Crystal record: InCoVF6 (P42nm)

The starting structure is that of LiCoNiF6 (P42nm), with Ni replaced by V, and Li replaced by In.

Method
VASP relaxed the atoms and the lattice in PBE+U, with PBE PAW potentials (F, V_pv, Co, In_d), a 520 eV cutoff, Gaussian smearing of 0.05 eV, U = 3.25 eV on V d, U = 3.32 eV on Co d and 5×5×2 k-points along the computed cell's own vectors. r2SCAN was run once at that geometry, with no U, from the same starting spins. The spins are collinear and spin–orbit coupling is left out, so no moment has an orbital part. An atom's moment is the part within a sphere round it, so the atoms' moments needn't add up to the cell's. In a test, such moments on V to Ni lay typically 0.2 to 0.4 μB from measured ordered moments. In a test, a search of spin orders like the one below ended with antiparallel spins for three in four known antiferromagnets, and with parallel ones for seven in eight ferromagnets.

Computing times, on virtual CPUs of a shared server
Method | k-points | Work | Runs | Total CPU time
PBE+U (VASP) | 5×5×2 | 1 cell of 18 atoms, relaxed | 7 | 3.8 h
r2SCAN (VASP) | 5×5×2 | 1 cell of 18 atoms, fixed geometry | 1 | 76 min
A total includes any relaxation, mostly from another method's geometry, and further runs for band edges, spin states, other properties or references, whose cells and meshes can differ.

A machine-learned potential finds that the relaxed structure, once disturbed, distorts and gains about 34 meV per atom or more. In a metal, r2SCAN tends to overstate moments. The PBE+U formation energy is against the pure elements, each relaxed by the same method but with no U on V or Co. It includes the fitted corrections of Wang et al. (2021) that the Materials Project uses: −0.462 eV for each F, −1.700 eV for each V and −1.638 eV for each Co. In a test on known compounds, such values lay typically 0.05 eV per atom from measured enthalpies, and over 0.18 in one case of ten. It doesn't show whether the crystal is stable against other compounds.

Results
Property | Method and value
Net spin moment of the 18-atom cell | PBE+U gives 0.00 μB, r2SCAN gives 0.00 μB
Formation energy | PBE+U gives −2.537 eV/atom
Volume | PBE+U gives 14.23 Å³ per atom

In PBE+U the state given has antiparallel spins that cancel, and no gap or one of under 0.1 eV. Its spins started with sizes of 3 μB on V and 4 μB on Co. The crystal was first relaxed from a start with parallel spins, and two other patterns of signs were then tried at that geometry. The lower lay 7 meV per atom of Co or V below the first state, so it was relaxed in its turn and is the one given. The first had parallel spins, with a net moment of 10.91 μB for this cell. So small a difference leaves the true order open. The relaxation kept the symmetry of the atoms and their starting spins. Any distortions of under 0.02 Å were then averaged out.

Structure
The crystal is tetragonal (P42nm). Its 18-atom cell in POSCAR format:
InCoVF6
1.0
5.0299 0 0
0 5.0299 0
0 0 10.1252
F V Co In
12 2 2 2
Direct
0.1782 0.8218 0.1643
0.8218 0.1782 0.1643
0.3218 0.3218 0.6643
0.6782 0.6782 0.6643
0.7993 0.2007 0.8476
0.2007 0.7993 0.8476
0.7007 0.7007 0.3476
0.2993 0.2993 0.3476
0.2095 0.7905 0.488
0.7905 0.2095 0.488
0.2905 0.2905 0.988
0.7095 0.7095 0.988
0.5 0.5 0.8346
0 0 0.3346
0.5 0.5 0.4989
0 0 0.9989
0.5 0.5 0.1668
0 0 0.6668

Spin moments in μB, in the same order of atoms:
PBE+U: 0.01 0.01 −0.01 −0.01 −0.05 −0.05 0.05 0.05 0.00 0.00 0.00 0.00 2.72 −2.72 2.78 −2.78 0.26 −0.26
r2SCAN: 0.02 0.02 −0.02 −0.02 −0.06 −0.06 0.06 0.06 −0.01 −0.01 0.01 0.01 2.62 −2.62 2.72 −2.72 0.37 −0.37